Relaxed structures: In2GaAl2N5

One point defect at a time was put into In2GaAl2N5: N vacancy (next to 2 Al and 2 In); Al-on-Ga antisite; Al-on-In antisite. The perfect cell has 50 atoms. Its lattice was held, and the atoms relaxed.

A neutral N vacancy (next to 2 Al and 2 In) in In2GaAl2N5 (I-4m2), 50-atom cell, relaxed in r2SCAN:
49
Lattice="-3.2732 -6.5463 0 6.5463 -3.2732 0 4.9097 1.6366 11.6711" pbc="T T T"
Ga 0.005 -6.565 0.001
Ga 3.268 -3.255 0.001
N -1.634 -6.566 1.122
N 1.639 -6.558 1.126
N 4.91 -6.546 1.117
N 1.634 -3.262 1.126
N 4.907 -3.254 1.122
Al 1.859 -8.179 2.05
Al 1.414 -1.64 2.05
Al -1.594 -4.914 2.128
Al 1.637 -4.91 2.134
Al 4.867 -4.905 2.128
N 3.353 -8.162 3.133
N 0.018 -4.978 3.107
N 6.467 -4.93 3.133
N 3.255 -4.841 3.107
In 3.279 -3.09 4.393
In 3.267 -0.183 4.393
In 3.272 -6.481 4.512
In 0.001 -3.338 4.512
In 6.546 -3.273 4.522
N 1.601 -6.548 5.809
N 1.672 -3.271 5.809
N 4.877 -3.265 5.821
N 8.216 -3.282 5.821
N 4.91 -6.546 5.853
In 1.637 -4.91 7.165
In 4.905 -4.895 7.186
In 8.181 -4.917 7.184
In 8.187 -1.651 7.186
In 4.912 -1.629 7.184
N 6.552 -8.181 8.58
N 3.267 -4.911 8.58
N 6.546 -4.906 8.586
N 3.273 -1.637 8.589
N 6.546 -1.641 8.586
Al 6.545 -6.545 9.552
Al 3.276 -3.276 9.555
Al 6.546 -3.273 9.565
Al 9.816 -3.27 9.555
Al 6.547 -0.001 9.552
N 4.91 -6.546 10.574
N 8.185 -6.544 10.579
N 4.91 -3.284 10.592
N 8.182 -3.262 10.592
N 4.908 -0.003 10.579
Ga 1.637 -4.91 11.638
Ga 8.203 -4.902 11.659
Ga 4.89 -1.644 11.659

A neutral N vacancy (next to 2 Al and 2 In) in In2GaAl2N5 (I-4m2), 50-atom cell, relaxed in PBEsol:
49
Lattice="-3.2759 -6.5518 0 6.5518 -3.2759 0 4.9139 1.638 11.637" pbc="T T T"
Ga 0.004 -6.569 0
Ga 3.272 -3.259 0
N -1.634 -6.57 1.119
N 1.639 -6.562 1.123
N 4.914 -6.552 1.117
N 1.637 -3.266 1.123
N 4.91 -3.258 1.119
Al 1.847 -8.186 2.055
Al -1.598 -4.919 2.126
Al 1.638 -4.914 2.132
Al 4.874 -4.909 2.126
Al 1.429 -1.642 2.055
N 3.351 -8.168 3.135
N 0.017 -4.985 3.107
N 6.477 -4.936 3.135
N 3.259 -4.843 3.107
In 3.282 -3.091 4.381
In 3.27 -0.185 4.381
In 3.275 -6.486 4.502
In 0.001 -3.341 4.502
In 6.552 -3.276 4.511
N 1.601 -6.555 5.791
N 4.914 -6.552 5.835
N 1.675 -3.273 5.791
N 4.879 -3.266 5.802
N 8.224 -3.286 5.802
In 1.638 -4.914 7.14
In 4.909 -4.899 7.161
In 8.187 -4.922 7.16
In 8.195 -1.653 7.161
In 4.916 -1.63 7.16
N 6.558 -8.188 8.546
N 3.27 -4.915 8.546
N 6.551 -4.91 8.552
N 3.276 -1.638 8.555
N 6.553 -1.642 8.552
Al 6.551 -6.551 9.52
Al 3.279 -3.278 9.523
Al 6.552 -3.276 9.533
Al 9.825 -3.274 9.523
Al 6.553 -0.001 9.52
N 4.914 -6.552 10.542
N 8.191 -6.549 10.547
N 4.912 -0.002 10.547
N 4.914 -3.286 10.56
N 8.189 -3.266 10.56
Ga 1.638 -4.914 11.608
Ga 8.208 -4.908 11.627
Ga 4.895 -1.644 11.627

A neutral Al-on-Ga antisite in In2GaAl2N5 (I-4m2), 50-atom cell, relaxed in r2SCAN:
{"group": "I-4", "cell": {"a": 7.319, "c": 23.342}, "sites": [["Al", "2a", 0, 0, 0], ["Al", "4e", 0, 0, 0.41], ["Al", "8g", 0.0996, 0.2993, 0.9102], ["Al", "8g", 0.0997, 0.2991, 0.0898], ["Ga", "8g", 0.1014, 0.3004, 0.5001], ["In", "4e", 0, 0, 0.1919], ["In", "8g", 0.0996, 0.3, 0.3084], ["In", "8g", 0.0998, 0.3003, 0.6916], ["N", "2c", 0, 0.5, 0.25], ["N", "4f", 0, 0.5, 0.0471], ["N", "4f", 0, 0.5, 0.6322], ["N", "8g", 0.0975, 0.8052, 0.9541], ["N", "8g", 0.0994, 0.7996, 0.5471], ["N", "8g", 0.1001, 0.7998, 0.7499], ["N", "8g", 0.1002, 0.8, 0.1327], ["N", "8g", 0.1007, 0.7998, 0.3676]]}

A neutral Al-on-Ga antisite in In2GaAl2N5 (I-4m2), 50-atom cell, relaxed in PBEsol:
{"group": "I-4", "cell": {"a": 7.325, "c": 23.274}, "sites": [["Al", "2b", 0, 0, 0.5], ["Al", "4e", 0, 0, 0.0902], ["Al", "8g", 0.0995, 0.2993, 0.41], ["Al", "8g", 0.0997, 0.2991, 0.59], ["Ga", "8g", 0.1014, 0.3004, 0.0001], ["In", "4e", 0, 0, 0.308], ["In", "8g", 0.0996, 0.3, 0.8082], ["In", "8g", 0.0998, 0.3003, 0.1918], ["N", "2d", 0, 0.5, 0.75], ["N", "4f", 0, 0.5, 0.1325], ["N", "4f", 0, 0.5, 0.5471], ["N", "8g", 0.0976, 0.8049, 0.454], ["N", "8g", 0.0994, 0.7996, 0.0471], ["N", "8g", 0.1001, 0.7998, 0.2499], ["N", "8g", 0.1001, 0.8001, 0.633], ["N", "8g", 0.1006, 0.7998, 0.8673]]}

A neutral Al-on-In antisite in In2GaAl2N5 (I-4m2), 50-atom cell, relaxed in r2SCAN:
50
Lattice="-3.2732 -6.5463 0 6.5463 -3.2732 0 4.9097 1.6366 11.6711" pbc="T T T"
Ga 0 -3.273 0.002
N -1.637 -6.546 1.103
N 1.638 -6.546 1.096
N 4.907 -6.546 1.111
N 1.64 -3.274 1.111
N 4.908 -3.274 1.096
Al 1.637 -8.183 2.11
Al -1.639 -4.916 2.125
Al 1.641 -4.912 2.124
Al 4.906 -4.908 2.124
Al 1.639 -1.631 2.125
N 3.265 -8.18 3.121
N 0.006 -4.93 3.127
N 3.273 -4.91 3.147
N 6.54 -4.889 3.127
N 3.281 -1.64 3.121
In 0.031 -6.567 4.531
In 3.234 -6.56 4.533
In 0 -3.273 4.484
In 3.312 -3.26 4.533
In 6.515 -3.253 4.531
N 4.908 -6.492 5.84
N 1.638 -3.327 5.84
N 8.183 -3.273 5.84
N 1.633 -6.724 5.983
N 4.913 -3.095 5.983
In 1.624 -4.969 7.199
In 4.922 -4.85 7.199
In 1.691 -1.66 7.179
Al 4.91 -1.637 7.203
In 8.129 -1.613 7.179
N 3.429 -1.639 8.439
N 6.39 -1.634 8.439
N 6.513 -8.183 8.551
N 3.273 -4.91 8.564
N 6.579 -4.91 8.551
Al 6.546 -6.546 9.54
Al 3.302 -3.258 9.52
Al 6.53 -3.257 9.513
Al 9.836 -3.289 9.513
Al 6.518 -0.015 9.52
N 4.893 -6.558 10.534
N 8.2 -6.534 10.534
N 8.183 -3.273 10.517
N 4.917 -3.27 10.557
N 4.903 -0.003 10.557
Ga 1.642 -4.906 11.654
Ga 4.905 -4.913 11.654
Ga 8.182 -4.904 11.652
Ga 8.184 -1.642 11.652

A neutral Al-on-In antisite in In2GaAl2N5 (I-4m2), 50-atom cell, relaxed in PBEsol:
50
Lattice="-3.2759 -6.5518 0 6.5518 -3.2759 0 4.9139 1.638 11.637" pbc="T T T"
Ga 0 -3.276 0.002
N -1.638 -6.552 1.1
N 1.639 -6.551 1.093
N 4.911 -6.551 1.107
N 1.641 -3.276 1.107
N 4.913 -3.277 1.093
Al 1.638 -8.19 2.108
Al -1.64 -4.919 2.123
Al 1.642 -4.916 2.121
Al 4.91 -4.912 2.121
Al 1.64 -1.632 2.123
N 3.269 -8.186 3.118
N 0.006 -4.934 3.124
N 3.276 -4.914 3.144
N 6.546 -4.894 3.124
N 3.283 -1.641 3.118
In 0.03 -6.572 4.519
In 3.238 -6.565 4.521
In 0 -3.276 4.475
In 3.314 -3.263 4.521
In 6.522 -3.256 4.519
N 4.912 -6.499 5.824
N 1.64 -3.328 5.824
N 8.19 -3.276 5.823
N 1.635 -6.726 5.959
N 4.917 -3.101 5.959
In 1.625 -4.973 7.174
In 4.927 -4.854 7.174
In 1.692 -1.661 7.156
Al 4.914 -1.638 7.178
In 8.135 -1.615 7.156
N 3.431 -1.64 8.411
N 6.397 -1.635 8.411
N 6.518 -8.19 8.52
N 3.276 -4.914 8.532
N 6.586 -4.913 8.52
Al 6.552 -6.552 9.509
Al 3.304 -3.26 9.489
Al 6.536 -3.259 9.483
Al 9.844 -3.293 9.483
Al 6.524 -0.016 9.489
N 4.897 -6.564 10.503
N 8.206 -6.54 10.503
N 4.921 -3.273 10.526
N 8.19 -3.276 10.487
N 4.907 -0.002 10.526
Ga 1.643 -4.91 11.62
Ga 4.909 -4.918 11.62
Ga 8.188 -4.908 11.618
Ga 8.191 -1.643 11.618
